Relaxed structures: InGaN2

A uniaxial stress strained InGaN2 along [001]. Positive strain is tensile. Indices refer to the conventional cell of the ordered crystal (Cm). The atoms and the rest of the lattice relaxed, so that the only stress is the imposed one.

InGaN2 (Cm), -3% uniaxial strain along [001], relaxed in PBEsol (VASP):
{"group": "Cm", "cell": {"a": 5.867, "b": 10.154, "c": 5.267, "beta": 90.0}, "sites": [["Ga", "2a", 0.1738, 0.5, 0.0017], ["Ga", "4b", 0.3303, 0.337, 0.5009], ["In", "2a", 0.3414, 0, 0.5078], ["In", "4b", 0.1621, 0.1705, 0.0056], ["N", "2a", 0.1945, 0.5, 0.6332], ["N", "2a", 0.3571, 0, 0.0991], ["N", "4b", 0.1535, 0.1797, 0.5971], ["N", "4b", 0.3208, 0.346, 0.1355]]}

InGaN2 (Cm), -1.5% uniaxial strain along [001], relaxed in PBEsol (VASP):
{"group": "Cm", "cell": {"a": 5.844, "b": 10.112, "c": 5.348, "beta": 90.0}, "sites": [["Ga", "2a", 0.1738, 0.5, 0.9993], ["Ga", "4b", 0.3303, 0.337, 0.5006], ["In", "2a", 0.3414, 0, 0.4956], ["In", "4b", 0.162, 0.1705, 0.9975], ["N", "2a", 0.1943, 0.5, 0.3646], ["N", "2a", 0.357, 0, 0.8986], ["N", "4b", 0.1535, 0.1796, 0.4007], ["N", "4b", 0.3209, 0.3459, 0.8621]]}

InGaN2 (Cm), +1.5% uniaxial strain along [001], relaxed in PBEsol (VASP):
{"group": "Cm", "cell": {"a": 5.802, "b": 10.038, "c": 5.511, "beta": 90.01}, "sites": [["Ga", "2a", 0.3261, 0, 0.9995], ["Ga", "4b", 0.1697, 0.1631, 0.497], ["In", "2a", 0.1587, 0.5, 0.4986], ["In", "4b", 0.338, 0.3294, 0.9974], ["N", "2a", 0.1433, 0.5, 0.1052], ["N", "2a", 0.3063, 0, 0.6389], ["N", "4b", 0.1788, 0.1544, 0.1417], ["N", "4b", 0.3464, 0.3205, 0.6028]]}

InGaN2 (Cm), +3% uniaxial strain along [001], relaxed in PBEsol (VASP):
{"group": "Cm", "cell": {"a": 5.784, "b": 10.006, "c": 5.592, "beta": 90.01}, "sites": [["Ga", "2a", 0.174, 0.5, 0.0006], ["Ga", "4b", 0.3304, 0.3369, 0.5039], ["In", "2a", 0.3413, 0, 0.5039], ["In", "4b", 0.162, 0.1706, 0.0048], ["N", "2a", 0.1935, 0.5, 0.3598], ["N", "2a", 0.3564, 0, 0.8933], ["N", "4b", 0.1537, 0.1794, 0.3958], ["N", "4b", 0.3214, 0.3455, 0.8567]]}

InGaN2 (Cm), +3% uniaxial strain along [001], other dimensions held, relaxed in PBEsol (VASP):
{"group": "Cm", "cell": {"a": 5.822, "b": 10.074, "c": 5.592, "beta": 90.0}, "sites": [["Ga", "2a", 0.1739, 0.5, 0.0002], ["Ga", "4b", 0.3303, 0.3369, 0.5036], ["In", "2a", 0.3412, 0, 0.503], ["In", "4b", 0.1621, 0.1705, 0.0037], ["N", "2a", 0.1934, 0.5, 0.3606], ["N", "2a", 0.3566, 0, 0.8938], ["N", "4b", 0.1536, 0.1794, 0.3963], ["N", "4b", 0.3214, 0.3455, 0.8576]]}
